Computed properties of Ba3Ca2InAl5 (P-6m2)

Ba3Ca2InAl5 was modelled from Sr3Ca2InAl5 (P-6m2) by replacing Sr by Ba.

r2SCAN: meta-GGA DFT (VASP), gave the structure
PBEsol: plane-wave DFT (GPAW), relaxed for itself
PET-OMat-S: machine-learned potential, relaxed for itself

Computing times, on virtual CPUs of a shared Intel Xeon server
Method | k-points | One run
r2SCAN (VASP) | 7×7×3 | not given
r2SCAN (GPAW) | 7×7×3 | 4.6 min on 8 CPUs
PBEsol (GPAW) | 7×7×3 | 2.4 min on 2 CPUs
mBEEF (VASP) | 7×7×3 | not given
PET-OMat-S | n/a | under 1 s on 1 CPU
One run is the wall time to compute the 11-atom cell from scratch, at fixed geometry with those k-points, plus any analysis of its bands, orbitals and charges, which differs between methods.

The density of states is a broadened average over interpolated bands, and can be 20% or more from the value at the Fermi level itself.

The crystal is hexagonal (P-6m2). Its primitive cell in JSON:
{"lattice_angstrom": [[5.9414, 0.0, 0.0], [-2.9707, 5.1454, 0.0], [0.0, 0.0, 11.0242]], "species": ["Al", "Al", "Al", "Al", "Al", "Ca", "Ca", "Ba", "Ba", "Ba", "In"], "fractional": [[0.0, 0.0, 0.3139], [0.0, 0.0, 0.6861], [0.8249, 0.1751, 0.5], [0.3501, 0.1751, 0.5], [0.8249, 0.6499, 0.5], [0.6667, 0.3333, 0.2064], [0.6667, 0.3333, 0.7936], [0.0, 0.0, 0.0], [0.3333, 0.6667, 0.3286], [0.3333, 0.6667, 0.6714], [0.3333, 0.6667, 0.0]]}

At 0 K, PET-OMat-S finds no imaginary vibration in a supercell of 44 atoms.

Property | r2SCAN | PBEsol | PET-OMat-S
Formation energy (eV/atom) | −0.284 | −0.250 | −0.243
Volume per atom (Å³) | 30.64 | 29.45 | 31.11
Bulk modulus (GPa) | n/a | n/a | 27
Density of states within 0.4 eV of E_F (states/eV per atom) | 0.58 | 0.62 | n/a

It has no band gap in r2SCAN.